Relaxed structures: Y3Co2Ga

Biaxial strain was applied to Y3Co2Ga in the (001) plane. Positive strain is tensile. Indices refer to the conventional cell of the ordered crystal (P4/mmm). The atoms and the rest of the lattice relaxed, so that the only stress is the imposed one.

Y3Co2Ga (P4/mmm), spin-polarized, relaxed in r2SCAN:
{"group": "P4/mmm", "cell": {"a": 3.45, "c": 10.497}, "sites": [["Co", "2h", 0.5, 0.5, 0.1665], ["Ga", "1d", 0.5, 0.5, 0.5], ["Y", "1a", 0, 0, 0], ["Y", "2g", 0, 0, 0.3189]]}

Y3Co2Ga (P4/mmm), spin-polarized, relaxed in PBEsol:
{"group": "P4/mmm", "cell": {"a": 3.356, "c": 10.296}, "sites": [["Co", "2h", 0.5, 0.5, 0.162], ["Ga", "1d", 0.5, 0.5, 0.5], ["Y", "1a", 0, 0, 0], ["Y", "2g", 0, 0, 0.316]]}

Y3Co2Ga (P4/mmm), -0.75% biaxial strain in the (001) plane, spin-polarized, relaxed in r2SCAN:
{"group": "P4/mmm", "cell": {"a": 3.425, "c": 10.55}, "sites": [["Co", "2h", 0.5, 0.5, 0.1657], ["Ga", "1d", 0.5, 0.5, 0.5], ["Y", "1a", 0, 0, 0], ["Y", "2g", 0, 0, 0.3183]]}

Y3Co2Ga (P4/mmm), -0.75% biaxial strain in the (001) plane, spin-polarized, relaxed in PBEsol:
{"group": "P4/mmm", "cell": {"a": 3.332, "c": 10.403}, "sites": [["Co", "2h", 0.5, 0.5, 0.1611], ["Ga", "1d", 0.5, 0.5, 0.5], ["Y", "1a", 0, 0, 0], ["Y", "2g", 0, 0, 0.3146]]}

Y3Co2Ga (P4/mmm), -0.75% biaxial strain in the (001) plane, spin-polarized, relaxed in HSE06:
{"group": "P4/mmm", "cell": {"a": 3.471, "c": 10.594}, "sites": [["Co", "2h", 0.5, 0.5, 0.1675], ["Ga", "1d", 0.5, 0.5, 0.5], ["Y", "1a", 0, 0, 0], ["Y", "2g", 0, 0, 0.3216]]}

Y3Co2Ga (P4/mmm), -1.5% biaxial strain in the (001) plane, spin-polarized, relaxed in r2SCAN:
{"group": "P4/mmm", "cell": {"a": 3.399, "c": 10.608}, "sites": [["Co", "2h", 0.5, 0.5, 0.1648], ["Ga", "1d", 0.5, 0.5, 0.5], ["Y", "1a", 0, 0, 0], ["Y", "2g", 0, 0, 0.3176]]}

Y3Co2Ga (P4/mmm), -1.5% biaxial strain in the (001) plane, spin-polarized, relaxed in PBEsol:
{"group": "P4/mmm", "cell": {"a": 3.307, "c": 10.513}, "sites": [["Co", "2h", 0.5, 0.5, 0.1601], ["Ga", "1d", 0.5, 0.5, 0.5], ["Y", "1a", 0, 0, 0], ["Y", "2g", 0, 0, 0.313]]}

Y3Co2Ga (P4/mmm), -1.5% biaxial strain in the (001) plane, spin-polarized, relaxed in HSE06:
{"group": "P4/mmm", "cell": {"a": 3.445, "c": 10.646}, "sites": [["Co", "2h", 0.5, 0.5, 0.1668], ["Ga", "1d", 0.5, 0.5, 0.5], ["Y", "1a", 0, 0, 0], ["Y", "2g", 0, 0, 0.3214]]}

Y3Co2Ga (P4/mmm), -2.25% biaxial strain in the (001) plane, spin-polarized, relaxed in r2SCAN:
{"group": "P4/mmm", "cell": {"a": 3.373, "c": 10.673}, "sites": [["Co", "2h", 0.5, 0.5, 0.1639], ["Ga", "1d", 0.5, 0.5, 0.5], ["Y", "1a", 0, 0, 0], ["Y", "2g", 0, 0, 0.3169]]}

Y3Co2Ga (P4/mmm), -2.25% biaxial strain in the (001) plane, spin-polarized, relaxed in PBEsol:
{"group": "P4/mmm", "cell": {"a": 3.282, "c": 10.614}, "sites": [["Co", "2h", 0.5, 0.5, 0.1591], ["Ga", "1d", 0.5, 0.5, 0.5], ["Y", "1a", 0, 0, 0], ["Y", "2g", 0, 0, 0.3114]]}

Y3Co2Ga (P4/mmm), -2.25% biaxial strain in the (001) plane, spin-polarized, relaxed in HSE03:
{"group": "P4/mmm", "cell": {"a": 3.42, "c": 10.709}, "sites": [["Co", "2h", 0.5, 0.5, 0.166], ["Ga", "1d", 0.5, 0.5, 0.5], ["Y", "1a", 0, 0, 0], ["Y", "2g", 0, 0, 0.321]]}

Y3Co2Ga (P4/mmm), -2.25% biaxial strain in the (001) plane, spin-polarized, relaxed in HSE06:
{"group": "P4/mmm", "cell": {"a": 3.419, "c": 10.7}, "sites": [["Co", "2h", 0.5, 0.5, 0.1662], ["Ga", "1d", 0.5, 0.5, 0.5], ["Y", "1a", 0, 0, 0], ["Y", "2g", 0, 0, 0.3212]]}

Y3Co2Ga (P4/mmm), -2.25% biaxial strain in the (001) plane, other dimensions held, spin-polarized, relaxed in r2SCAN:
{"group": "P4/mmm", "cell": {"a": 3.373, "c": 10.497}, "sites": [["Co", "2h", 0.5, 0.5, 0.1645], ["Ga", "1d", 0.5, 0.5, 0.5], ["Y", "1a", 0, 0, 0], ["Y", "2g", 0, 0, 0.3179]]}

Y3Co2Ga (P4/mmm), -2.25% biaxial strain in the (001) plane, other dimensions held, spin-polarized, relaxed in PBEsol:
{"group": "P4/mmm", "cell": {"a": 3.282, "c": 10.287}, "sites": [["Co", "2h", 0.5, 0.5, 0.1604], ["Ga", "1d", 0.5, 0.5, 0.5], ["Y", "1a", 0, 0, 0], ["Y", "2g", 0, 0, 0.3148]]}

Y3Co2Ga (P4/mmm), -2.25% biaxial strain in the (001) plane, other dimensions held, spin-polarized, relaxed in HSE06:
{"group": "P4/mmm", "cell": {"a": 3.419, "c": 10.546}, "sites": [["Co", "2h", 0.5, 0.5, 0.1667], ["Ga", "1d", 0.5, 0.5, 0.5], ["Y", "1a", 0, 0, 0], ["Y", "2g", 0, 0, 0.3215]]}
